Relaxed structures: MoPt2Si3

The amount of Pd in MoPt2Si3 was varied, by putting it in place of one Pt atom (5-fold site) in cells of 24 and 12 atoms. In each cell the atoms and the lattice relaxed.

Pd substituting for Pt (5-fold site) in MoPt2Si3 (Pmc21), 12.5% Pd, relaxed in PBEsol (GPAW):
24
Lattice="3.4756 -0.0059 -5.4857 -3.4756 -0.0059 -5.4857 0 9.1601 0.0098" pbc="T T T"
Si 0 1.15 -9.096
Mo 0 3.606 -8.244
Pt 0 6.52 -8.223
Pt -1.736 8.85 -8.188
Pt 1.736 8.85 -8.188
Si -1.742 5.144 -7.266
Si 1.742 5.144 -7.266
Si -1.735 2.026 -7.23
Si 1.735 2.026 -7.23
Si 0 8.009 -6.34
Pt -1.752 0.301 -5.455
Pt 1.752 0.301 -5.455
Pt 0 2.622 -5.494
Mo 0 5.545 -5.48
Si -1.739 3.991 -4.535
Si 1.739 3.991 -4.535
Si -1.739 7.123 -4.467
Si 1.739 7.123 -4.467
Si 0 1.147 -3.605
Mo 0 3.61 -2.751
Pt 0 6.528 -2.741
Si 0 8.005 -0.854
Pd 0 2.625 -0.018
Mo 0 5.549 0.005

Pd substituting for Pt (5-fold site) in MoPt2Si3 (Pmc21), 25% Pd, relaxed in PBEsol (GPAW):
12
Lattice="3.484 0 0 0 0.0101 5.4728 0 -9.1403 -0.0168" pbc="T T T"
Pt 1.742 -8.823 0.02
Mo 0 -3.604 -0.003
Si 1.742 -5.156 0.932
Si 1.742 -2.028 1.011
Si 0 -7.989 1.854
Mo 0 -5.525 2.703
Pt 0 -2.622 2.73
Pt 1.742 -0.302 2.772
Si 1.742 -7.102 3.712
Si 1.742 -3.999 3.689
Si 0 -1.127 4.61
Pd 0 -6.51 5.438
